Relaxed structures: CoGaAl2

Biaxial strain was applied to CoGaAl2 in the (010) plane. Positive strain is tensile. Indices refer to the conventional cell of the ordered crystal (Cmcm). The atoms and the rest of the lattice relaxed, so that the only stress is the imposed one.

CoGaAl2 (Cmcm), relaxed in PBEsol:
{"group": "Cmcm", "cell": {"a": 3.069, "b": 9.112, "c": 7.921}, "sites": [["Al", "8f", 0, 0.3598, 0.0448], ["Co", "4c", 0, 0.2416, 0.75], ["Ga", "4c", 0, 0.0446, 0.25]]}

CoGaAl2 (Cmcm), relaxed in r2SCAN+rVV10:
{"group": "Cmcm", "cell": {"a": 3.007, "b": 9.172, "c": 7.945}, "sites": [["Al", "8f", 0, 0.3603, 0.0432], ["Co", "4c", 0, 0.2423, 0.75], ["Ga", "4c", 0, 0.0429, 0.25]]}

CoGaAl2 (Cmcm), relaxed in HSE06:
{"group": "Cmcm", "cell": {"a": 3.087, "b": 9.093, "c": 7.904}, "sites": [["Al", "8f", 0, 0.3584, 0.0475], ["Co", "4c", 0, 0.2411, 0.75], ["Ga", "4c", 0, 0.0457, 0.25]]}

CoGaAl2 (Cmcm), -1% biaxial strain in the (010) plane, relaxed in r2SCAN:
{"group": "Cmcm", "cell": {"a": 2.999, "b": 9.239, "c": 7.869}, "sites": [["Al", "8f", 0, 0.3604, 0.0425], ["Co", "4c", 0, 0.2429, 0.75], ["Ga", "4c", 0, 0.0424, 0.25]]}

CoGaAl2 (Cmcm), -1% biaxial strain in the (010) plane, relaxed in PBEsol:
{"group": "Cmcm", "cell": {"a": 3.039, "b": 9.18, "c": 7.842}, "sites": [["Al", "8f", 0, 0.3602, 0.0435], ["Co", "4c", 0, 0.2424, 0.75], ["Ga", "4c", 0, 0.0438, 0.25]]}

CoGaAl2 (Cmcm), -1% biaxial strain in the (010) plane, relaxed in r2SCAN+rVV10:
{"group": "Cmcm", "cell": {"a": 2.978, "b": 9.238, "c": 7.865}, "sites": [["Al", "8f", 0, 0.3607, 0.0421], ["Co", "4c", 0, 0.2431, 0.75], ["Ga", "4c", 0, 0.0421, 0.25]]}

CoGaAl2 (Cmcm), -1% biaxial strain in the (010) plane, relaxed in HSE06:
{"group": "Cmcm", "cell": {"a": 3.053, "b": 9.167, "c": 7.828}, "sites": [["Al", "8f", 0, 0.3589, 0.0461], ["Co", "4c", 0, 0.2421, 0.75], ["Ga", "4c", 0, 0.045, 0.25]]}

CoGaAl2 (Cmcm), -2% biaxial strain in the (010) plane, relaxed in r2SCAN:
{"group": "Cmcm", "cell": {"a": 2.968, "b": 9.308, "c": 7.79}, "sites": [["Al", "8f", 0, 0.3607, 0.0415], ["Co", "4c", 0, 0.2438, 0.75], ["Ga", "4c", 0, 0.0416, 0.25]]}

CoGaAl2 (Cmcm), -2% biaxial strain in the (010) plane, relaxed in PBEsol:
{"group": "Cmcm", "cell": {"a": 3.008, "b": 9.25, "c": 7.762}, "sites": [["Al", "8f", 0, 0.3606, 0.0425], ["Co", "4c", 0, 0.2432, 0.75], ["Ga", "4c", 0, 0.043, 0.25]]}

CoGaAl2 (Cmcm), -2% biaxial strain in the (010) plane, relaxed in r2SCAN+rVV10:
{"group": "Cmcm", "cell": {"a": 2.948, "b": 9.306, "c": 7.786}, "sites": [["Al", "8f", 0, 0.361, 0.0412], ["Co", "4c", 0, 0.2441, 0.75], ["Ga", "4c", 0, 0.0414, 0.25]]}

CoGaAl2 (Cmcm), -2% biaxial strain in the (010) plane, relaxed in HSE06:
{"group": "Cmcm", "cell": {"a": 3.022, "b": 9.237, "c": 7.749}, "sites": [["Al", "8f", 0, 0.3593, 0.0451], ["Co", "4c", 0, 0.2431, 0.75], ["Ga", "4c", 0, 0.0442, 0.25]]}

CoGaAl2 (Cmcm), -3% biaxial strain in the (010) plane, relaxed in r2SCAN:
{"group": "Cmcm", "cell": {"a": 2.938, "b": 9.38, "c": 7.71}, "sites": [["Al", "8f", 0, 0.3611, 0.0408], ["Co", "4c", 0, 0.2449, 0.75], ["Ga", "4c", 0, 0.0409, 0.25]]}

CoGaAl2 (Cmcm), -3% biaxial strain in the (010) plane, relaxed in PBEsol:
{"group": "Cmcm", "cell": {"a": 2.977, "b": 9.324, "c": 7.683}, "sites": [["Al", "8f", 0, 0.361, 0.0417], ["Co", "4c", 0, 0.2442, 0.75], ["Ga", "4c", 0, 0.0422, 0.25]]}

CoGaAl2 (Cmcm), -3% biaxial strain in the (010) plane, relaxed in r2SCAN+rVV10:
{"group": "Cmcm", "cell": {"a": 2.917, "b": 9.378, "c": 7.706}, "sites": [["Al", "8f", 0, 0.3613, 0.0405], ["Co", "4c", 0, 0.2451, 0.75], ["Ga", "4c", 0, 0.0406, 0.25]]}

CoGaAl2 (Cmcm), -3% biaxial strain in the (010) plane, relaxed in HSE06:
{"group": "Cmcm", "cell": {"a": 2.991, "b": 9.307, "c": 7.67}, "sites": [["Al", "8f", 0, 0.3597, 0.0442], ["Co", "4c", 0, 0.2441, 0.75], ["Ga", "4c", 0, 0.0435, 0.25]]}

CoGaAl2 (Cmcm), -3% biaxial strain in the (010) plane, other dimensions held, relaxed in r2SCAN:
{"group": "Cmcm", "cell": {"a": 2.938, "b": 9.173, "c": 7.71}, "sites": [["Al", "8f", 0, 0.3612, 0.0411], ["Co", "4c", 0, 0.244, 0.75], ["Ga", "4c", 0, 0.0407, 0.25]]}

CoGaAl2 (Cmcm), -3% biaxial strain in the (010) plane, other dimensions held, relaxed in PBEsol:
{"group": "Cmcm", "cell": {"a": 2.977, "b": 9.112, "c": 7.683}, "sites": [["Al", "8f", 0, 0.3611, 0.0421], ["Co", "4c", 0, 0.2435, 0.75], ["Ga", "4c", 0, 0.042, 0.25]]}

CoGaAl2 (Cmcm), -3% biaxial strain in the (010) plane, other dimensions held, relaxed in r2SCAN+rVV10:
{"group": "Cmcm", "cell": {"a": 2.917, "b": 9.172, "c": 7.706}, "sites": [["Al", "8f", 0, 0.3615, 0.0407], ["Co", "4c", 0, 0.2442, 0.75], ["Ga", "4c", 0, 0.0404, 0.25]]}

CoGaAl2 (Cmcm), -3% biaxial strain in the (010) plane, other dimensions held, relaxed in HSE06:
{"group": "Cmcm", "cell": {"a": 2.991, "b": 9.098, "c": 7.67}, "sites": [["Al", "8f", 0, 0.3599, 0.0446], ["Co", "4c", 0, 0.2432, 0.75], ["Ga", "4c", 0, 0.0433, 0.25]]}
